Relaxed structures: RhO2

Biaxial strain was applied to RhO2 in the (110) plane. Positive strain is tensile. The atoms and the rest of the lattice relaxed, so that the only stress is the imposed one.

RhO2 (P42/mnm), relaxed in PBE (SIESTA):
{"group": "P4_2/mnm", "cell": {"a": 4.532, "c": 3.121}, "sites": [["O", "4f", 0.1929, 0.8071, 0.5], ["Rh", "2a", 0, 0, 0]]}

RhO2 (P42/mnm), -1.5% biaxial strain in the (110) plane, relaxed in PBEsol (our DFT code):
{"group": "Cmmm", "cell": {"a": 6.222, "b": 6.37, "c": 3.032}, "sites": [["O", "4h", 0.1938, 0, 0.5], ["O", "4i", 0, 0.3056, 0], ["Rh", "2a", 0, 0, 0], ["Rh", "2c", 0, 0.5, 0.5]]}

RhO2 (P42/mnm), -1.5% biaxial strain in the (110) plane, relaxed in r2SCAN (our DFT code):
{"group": "Cmmm", "cell": {"a": 6.249, "b": 6.398, "c": 3.041}, "sites": [["O", "4h", 0.1941, 0, 0.5], ["O", "4i", 0, 0.3054, 0], ["Rh", "2a", 0, 0, 0], ["Rh", "2c", 0, 0.5, 0.5]]}

RhO2 (P42/mnm), -1.5% biaxial strain in the (110) plane, relaxed in PBE (SIESTA):
{"group": "Cmmm", "cell": {"a": 6.314, "b": 6.46, "c": 3.074}, "sites": [["O", "4h", 0.1937, 0, 0.5], ["O", "4i", 0, 0.3058, 0], ["Rh", "2a", 0, 0, 0], ["Rh", "2c", 0, 0.5, 0.5]]}

RhO2 (P42/mnm), -3% biaxial strain in the (110) plane, relaxed in PBEsol (our DFT code):
{"group": "Cmmm", "cell": {"a": 6.127, "b": 6.428, "c": 2.986}, "sites": [["O", "4h", 0.1944, 0, 0.5], ["O", "4i", 0, 0.3041, 0], ["Rh", "2a", 0, 0, 0], ["Rh", "2c", 0, 0.5, 0.5]]}

RhO2 (P42/mnm), -3% biaxial strain in the (110) plane, relaxed in r2SCAN (our DFT code):
{"group": "Cmmm", "cell": {"a": 6.154, "b": 6.456, "c": 2.994}, "sites": [["O", "4h", 0.1948, 0, 0.5], ["O", "4i", 0, 0.304, 0], ["Rh", "2a", 0, 0, 0], ["Rh", "2c", 0, 0.5, 0.5]]}

RhO2 (P42/mnm), -3% biaxial strain in the (110) plane, relaxed in PBE (SIESTA):
{"group": "Cmmm", "cell": {"a": 6.218, "b": 6.515, "c": 3.027}, "sites": [["O", "4h", 0.1944, 0, 0.5], ["O", "4i", 0, 0.3043, 0], ["Rh", "2a", 0, 0, 0], ["Rh", "2c", 0, 0.5, 0.5]]}

RhO2 (P42/mnm), -4.5% biaxial strain in the (110) plane, relaxed in PBEsol (our DFT code):
{"group": "Cmmm", "cell": {"a": 6.032, "b": 6.491, "c": 2.94}, "sites": [["O", "4h", 0.1951, 0, 0.5], ["O", "4i", 0, 0.3025, 0], ["Rh", "2a", 0, 0, 0], ["Rh", "2c", 0, 0.5, 0.5]]}

RhO2 (P42/mnm), -4.5% biaxial strain in the (110) plane, relaxed in r2SCAN (our DFT code):
{"group": "Cmmm", "cell": {"a": 6.059, "b": 6.517, "c": 2.948}, "sites": [["O", "4h", 0.1954, 0, 0.5], ["O", "4i", 0, 0.3024, 0], ["Rh", "2a", 0, 0, 0], ["Rh", "2c", 0, 0.5, 0.5]]}

RhO2 (P42/mnm), -4.5% biaxial strain in the (110) plane, relaxed in PBE (SIESTA):
{"group": "Cmmm", "cell": {"a": 6.121, "b": 6.575, "c": 2.98}, "sites": [["O", "4h", 0.195, 0, 0.5], ["O", "4i", 0, 0.3028, 0], ["Rh", "2a", 0, 0, 0], ["Rh", "2c", 0, 0.5, 0.5]]}

RhO2 (P42/mnm), -4.5% biaxial strain in the (110) plane, other dimensions held, relaxed in PBEsol (our DFT code):
{"group": "Cmmm", "cell": {"a": 6.032, "b": 6.316, "c": 2.94}, "sites": [["O", "4h", 0.1948, 0, 0.5], ["O", "4i", 0, 0.3032, 0], ["Rh", "2a", 0, 0, 0], ["Rh", "2c", 0, 0.5, 0.5]]}

RhO2 (P42/mnm), -4.5% biaxial strain in the (110) plane, other dimensions held, relaxed in r2SCAN (our DFT code):
{"group": "Cmmm", "cell": {"a": 6.059, "b": 6.344, "c": 2.948}, "sites": [["O", "4h", 0.1951, 0, 0.5], ["O", "4i", 0, 0.3031, 0], ["Rh", "2a", 0, 0, 0], ["Rh", "2c", 0, 0.5, 0.5]]}

RhO2 (P42/mnm), -4.5% biaxial strain in the (110) plane, other dimensions held, relaxed in PBE (SIESTA):
{"group": "Cmmm", "cell": {"a": 6.121, "b": 6.41, "c": 2.98}, "sites": [["O", "4h", 0.1948, 0, 0.5], ["O", "4i", 0, 0.3034, 0], ["Rh", "2a", 0, 0, 0], ["Rh", "2c", 0, 0.5, 0.5]]}
